Computed properties of Ga3Bi3TeSe5 (Cm)

This crystal was modelled from GaBiTe2 (R-3m) by replacing 83.3% of the Te by Se in an ordered pattern.

Structure relaxed by r2SCAN in our DFT code. Also run on that structure: r2SCAN+SOC (our DFT code). Relaxed separately: PBEsol (our DFT code).

Computing times, on virtual CPUs of a shared AMD EPYC server
Method | k-points | One run
r2SCAN (our DFT code) | 4×4×4 | 2.3 min on 1 CPU
PBEsol (our DFT code) | 4×4×4 | 70 s on 1 CPU
r2SCAN+SOC (our DFT code) | 4×4×4 | 3.1 min on 4 CPUs
HSE06 (VASP) | 2×2×2 | not given
G0W0@HSE06 (VASP) | 2×2×2 | not given
evGW@r2SCAN (VASP) | 2×2×2 | not given
One run is the wall time to compute the 12-atom cell from scratch, at fixed geometry with those k-points, plus any analysis of its bands, orbitals and charges, which differs between methods.

data_Ga3Bi3TeSe5
_symmetry_space_group_name_H-M 'Cm'
_symmetry_Int_Tables_number 8
_cell_length_a 7.377
_cell_length_b 12.777
_cell_length_c 7.388
_cell_angle_alpha 90
_cell_angle_beta 109.88
_cell_angle_gamma 90
loop_
_atom_site_label
_atom_site_fract_x
_atom_site_fract_y
_atom_site_fract_z
Ga1 0.4877 0 0.5124
Ga2 0.496 0.3248 0.517
Se1 0.2598 0 0.745
Se2 0.254 0.3378 0.742
Se3 0.2562 0.1678 0.2379
Te1 0.7608 0 0.2586
Bi1 0.9993 0 0.9913
Bi2 0.4899 0.169 0.9994

Property | r2SCAN | PBEsol | r2SCAN+SOC
Band gap (eV) | 0.27 | 0.00 | 0.00
Formation energy (eV/atom) | −0.310 | −0.310 | n/a
Volume per atom (Å³) | 27.29 | 25.81 | n/a
Bulk modulus (GPa) | n/a | 43 | n/a
Shear modulus (GPa) | n/a | 30 | n/a

evGW@r2SCAN tends to overestimate gaps. The self-consistent evGW@r2SCAN in the program VASP gives a band gap of 0.32 eV.

At 0 K, r2SCAN finds no imaginary vibration at the zone centre. Its r2SCAN energy of mixing from GaBiTe2 and GaBiSe2 in the R-3m structure is +6 meV/atom.